Relaxed structures: LiNCO

In LiNCO, every C atom was replaced by Si or Ge. Each began in the structure of LiNCO, and the atoms and the lattice relaxed within its symmetry.

LiNCO (R-3), relaxed in HSE06 (VASP):
{"group": "R-3", "cell": {"a": 14.488, "c": 5.296}, "sites": [["C", "18f", 0.0488, 0.2101, 0.2974], ["Li", "18f", 0.073, 0.8303, 0.9888], ["N", "18f", 0.0533, 0.2336, 0.5091], ["O", "18f", 0.0613, 0.2623, 0.7372]]}

LiNCO (R-3), relaxed in PBEsol (Quantum ESPRESSO):
{"group": "R-3", "cell": {"a": 14.317, "c": 5.292}, "sites": [["C", "18f", 0.0489, 0.2098, 0.2939], ["Li", "18f", 0.0712, 0.8311, 0.9937], ["N", "18f", 0.0528, 0.2336, 0.5087], ["O", "18f", 0.0604, 0.2623, 0.7357]]}

LiNCO (R-3), relaxed in r2SCAN (VASP):
{"group": "R-3", "cell": {"a": 14.257, "c": 5.291}, "sites": [["C", "18f", 0.0471, 0.211, 0.2987], ["Li", "18f", 0.0733, 0.8303, 0.9951], ["N", "18f", 0.0505, 0.2334, 0.5129], ["O", "18f", 0.0582, 0.2611, 0.7432]]}

LiNGeO (R-3), relaxed in PBEsol (Quantum ESPRESSO):
{"group": "R-3", "cell": {"a": 13.165, "c": 6.354}, "sites": [["Ge", "18f", 0.0384, 0.177, 0.3401], ["Li", "18f", 0.0522, 0.5842, 0.6524], ["N", "18f", 0.0312, 0.1492, 0.6608], ["O", "18f", 0.0481, 0.2362, 0.8174]]}

LiNGeO (R-3), relaxed in r2SCAN (VASP):
{"group": "R-3", "cell": {"a": 13.227, "c": 6.347}, "sites": [["Ge", "18f", 0.038, 0.1756, 0.3401], ["Li", "18f", 0.0531, 0.5849, 0.6513], ["N", "18f", 0.0309, 0.1477, 0.6598], ["O", "18f", 0.0487, 0.2364, 0.8169]]}
